Computed properties of Sc4Pt3Ga (R-3m)

The starting structure is a calculated one from the Alexandria database (agm005918745).

Method
Structure relaxed by r2SCAN in our DFT code. Also run on that structure: the hybrid HSE06 (our DFT code). Relaxed separately: PBEsol (our DFT code).

Computing times, on virtual CPUs of a shared AMD EPYC server
Method | k-points | One run
r2SCAN (our DFT code) | 10×10×10 | 90 s on 1 CPU
r2SCAN (VASP) | 10×10×10 | not given
PBEsol (our DFT code) | 10×10×10 | 56 s on 1 CPU
TASK (VASP) | 10×10×10 | not given
r2SCAN+SOC (our DFT code) | 10×10×10 | 2.2 min on 2 CPUs
HSE06 (our DFT code) | 10×10×10 | 51 s on 16 CPUs
One run is the wall time to compute the 8-atom cell from scratch, at fixed geometry with those k-points, plus any analysis of its bands, orbitals and charges, which differs between methods.

HSE06 tends to make a metal's bands too wide and its moments too large, so a GGA is often nearer to measurement. The density of states is a broadened average over interpolated bands, and can be 20% or more from the value at the Fermi level itself.

Structure
The crystal is trigonal (R-3m). Its primitive cell in JSON:
{"lattice_angstrom": [[4.6622, 0.0, 0.0], [-2.3311, -4.0376, 0.0], [0.0, 2.6917, -7.6541]], "species": ["Sc", "Sc", "Sc", "Sc", "Ga", "Pt", "Pt", "Pt"], "fractional": [[0.8783, 0.7566, 0.6349], [0.1217, 0.2434, 0.3651], [0.6272, 0.2545, 0.8817], [0.3728, 0.7455, 0.1183], [0.5, 0.0, 0.5], [0.0, 0.0, 0.0], [0.7574, 0.5148, 0.2722], [0.2426, 0.4852, 0.7278]]}

Properties
Property | Method and value
Formation energy (eV/atom) | r2SCAN gives −1.170, PBEsol gives −1.074
Volume per atom (Å³) | r2SCAN gives 18.01, PBEsol gives 17.60
Bulk modulus (GPa) | PBEsol gives 132
Density of states at E_F (states/eV per atom) | r2SCAN gives 0.52, HSE06 gives 0.40, PBEsol gives 0.62
Shear modulus (GPa) | PBEsol gives 39
Debye temperature from elasticity (K) | PBEsol gives 256

It has no band gap in r2SCAN. It has none in HSE06 either.

Stability
At 0 K, PBEsol finds no imaginary vibration at the zone centre, though the machine-learned potential PET-OMat-S finds a vibration that is very soft or unstable.